Relaxed structures: Sc3Cu4Sn2

One point defect at a time was put into Sc3Cu4Sn2: Sc vacancy; Sn-on-Sc antisite; Cu vacancy (6-fold site). The perfect cell has 27 atoms. Its lattice was held, and the atoms relaxed.

A neutral Sc vacancy in Sc3Cu4Sn2 (P31m), 27-atom cell, relaxed in r2SCAN:
26
Lattice="3.3276 -5.7636 -4.1761 -6.6552 0 -4.1761 3.3276 5.7636 -4.1761" pbc="T T T"
Cu -1.456 0 -10.437
Cu 0.685 -1.319 -10.343
Cu 0.685 1.319 -10.343
Sc -1.335 -2.259 -8.269
Cu -0.011 0 -8.338
Sc 2.568 0 -8.303
Sc -1.335 2.259 -8.269
Sn -0.011 -4.028 -6.374
Sn -0.011 4.028 -6.374
Sn 3.344 -1.936 -6.251
Cu 0.72 -1.322 -6.275
Cu -1.456 0 -6.34
Cu 0.72 1.322 -6.275
Sn 3.344 1.936 -6.251
Sn -3.417 -1.791 -6.156
Sn -3.417 1.791 -6.156
Cu -0.02 0 -4.257
Sc 2.049 -3.564 -4.175
Sc -1.318 -2.363 -4.244
Sc 2.603 0 -4.199
Sc -1.318 2.363 -4.244
Sc 2.049 3.564 -4.175
Cu -6.285 0 -4.15
Cu 0.689 -1.269 -2.207
Cu 0.689 1.269 -2.207
Cu -1.383 0 -1.994

A neutral Sc vacancy in Sc3Cu4Sn2 (P31m), 27-atom cell, relaxed in PBEsol:
26
Lattice="3.2909 -5.7 -4.1618 -6.5818 0 -4.1618 3.2909 5.7 -4.1618" pbc="T T T"
Cu -1.44 0 -10.417
Cu 0.676 -1.315 -10.304
Cu 0.676 1.315 -10.304
Cu -0.007 0 -8.313
Sc 2.564 0 -8.286
Sc -1.341 -2.233 -8.233
Sc -1.341 2.233 -8.233
Sn -0.008 -3.986 -6.373
Sn -0.008 3.986 -6.373
Cu 0.71 -1.311 -6.258
Cu -1.441 0 -6.317
Cu 0.71 1.311 -6.258
Sn 3.302 -1.909 -6.227
Sn 3.302 1.909 -6.227
Sn -3.39 -1.759 -6.111
Sn -3.39 1.759 -6.111
Sc 2.033 -3.535 -4.155
Sc -1.293 -2.352 -4.239
Cu -0.04 0 -4.239
Sc 2.562 0 -4.18
Sc -1.293 2.352 -4.239
Sc 2.033 3.535 -4.155
Cu -6.159 0 -4.139
Cu 0.675 -1.262 -2.207
Cu 0.675 1.262 -2.207
Cu -1.373 0 -1.964

A neutral Sn-on-Sc antisite in Sc3Cu4Sn2 (P31m), 27-atom cell, relaxed in r2SCAN:
27
Lattice="3.3276 -5.7636 -4.1761 -6.6552 0 -4.1761 3.3276 5.7636 -4.1761" pbc="T T T"
Cu -1.487 0 -10.492
Cu 0.708 -1.287 -10.343
Cu 0.708 1.287 -10.343
Sc -1.274 -2.285 -8.391
Sc -1.274 2.285 -8.391
Cu 0.014 0 -8.349
Sc 2.619 0 -8.273
Sn -3.299 -1.947 -6.363
Sn -3.299 1.947 -6.363
Sn 3.322 -1.967 -6.259
Cu 0.739 -1.278 -6.262
Cu -1.456 0 -6.332
Cu 0.739 1.278 -6.262
Sn 3.322 1.967 -6.259
Sn -0.038 -3.805 -6.181
Sn -0.038 3.805 -6.181
Sc 2.622 0 -4.255
Sc 1.994 -3.516 -4.175
Sn -3.973 0 -4.194
Cu 0.006 0 -4.21
Sc 1.994 3.516 -4.175
Sc -1.389 -2.21 -4.138
Cu -6.535 0 -4.129
Sc -1.389 2.21 -4.138
Cu 0.733 -1.265 -2.183
Cu 0.733 1.265 -2.183
Cu -1.457 0 -1.954

A neutral Sn-on-Sc antisite in Sc3Cu4Sn2 (P31m), 27-atom cell, relaxed in PBEsol:
27
Lattice="3.2909 -5.7 -4.1618 -6.5818 0 -4.1618 3.2909 5.7 -4.1618" pbc="T T T"
Cu -1.478 0 -10.463
Cu 0.698 -1.273 -10.313
Cu 0.698 1.273 -10.313
Sc -1.267 -2.286 -8.368
Sc -1.267 2.286 -8.368
Cu -0.003 0 -8.325
Sc 2.587 0 -8.243
Sn -3.259 -1.92 -6.348
Cu -1.441 0 -6.307
Sn -3.259 1.92 -6.348
Sn 3.284 -1.947 -6.241
Cu 0.732 -1.264 -6.245
Cu 0.732 1.264 -6.245
Sn 3.284 1.947 -6.241
Sn -0.04 -3.76 -6.146
Sn -0.04 3.76 -6.146
Sc 1.976 -3.476 -4.158
Sn -3.893 0 -4.17
Cu 0.002 0 -4.193
Sc 2.601 0 -4.246
Sc 1.976 3.476 -4.158
Sc -1.384 -2.188 -4.118
Cu -6.449 0 -4.121
Sc -1.384 2.188 -4.118
Cu 0.73 -1.252 -2.171
Cu 0.73 1.252 -2.171
Cu -1.448 0 -1.948

A neutral Cu vacancy (6-fold site) in Sc3Cu4Sn2 (P31m), 27-atom cell, relaxed in r2SCAN:
26
Lattice="3.3276 -5.7636 -4.1761 -6.6552 0 -4.1761 3.3276 5.7636 -4.1761" pbc="T T T"
Cu -1.479 0 -10.462
Cu 0.74 -1.275 -10.401
Cu 0.74 1.275 -10.401
Sc -1.302 -2.297 -8.331
Cu -0.074 0 -8.344
Sc 2.526 0 -8.306
Sc -1.302 2.297 -8.331
Sn 0.058 -3.952 -6.28
Sn -3.317 -1.933 -6.273
Cu 0.709 -1.3 -6.287
Cu 0.709 1.3 -6.287
Sn -3.317 1.933 -6.273
Sn 0.058 3.952 -6.28
Sn 3.315 -1.943 -6.248
Cu -1.469 0 -6.233
Sn 3.315 1.943 -6.248
Sc -4.08 0 -4.259
Sc 2.009 -3.497 -4.158
Sc -1.296 -2.309 -4.223
Cu -6.63 0 -4.169
Cu 0.063 0 -4.182
Sc 2.664 0 -4.158
Sc -1.296 2.309 -4.223
Sc 2.009 3.497 -4.158
Cu 0.732 -1.258 -2.087
Cu 0.732 1.258 -2.087

A neutral Cu vacancy (6-fold site) in Sc3Cu4Sn2 (P31m), 27-atom cell, relaxed in PBEsol:
26
Lattice="3.2909 -5.7 -4.1618 -6.5818 0 -4.1618 3.2909 5.7 -4.1618" pbc="T T T"
Cu 0.746 -1.26 -10.37
Cu -1.46 0 -10.422
Cu 0.746 1.26 -10.37
Sc -1.284 -2.29 -8.289
Cu -0.063 0 -8.316
Sc 2.519 0 -8.257
Sc -1.284 2.29 -8.289
Sn 0.101 -3.957 -6.27
Sn -3.285 -1.912 -6.255
Cu 0.698 -1.293 -6.256
Cu 0.698 1.293 -6.256
Sn -3.285 1.912 -6.255
Sn 0.101 3.957 -6.27
Sn 3.278 -1.923 -6.213
Cu -1.457 0 -6.222
Sn 3.278 1.923 -6.213
Sc -4.041 0 -4.265
Sc -1.276 -2.319 -4.237
Cu -6.578 0 -4.162
Cu 0.023 0 -4.159
Sc -1.276 2.319 -4.237
Sc 1.979 -3.453 -4.13
Sc 2.613 0 -4.142
Sc 1.979 3.453 -4.13
Cu 0.704 -1.245 -2.081
Cu 0.704 1.245 -2.081
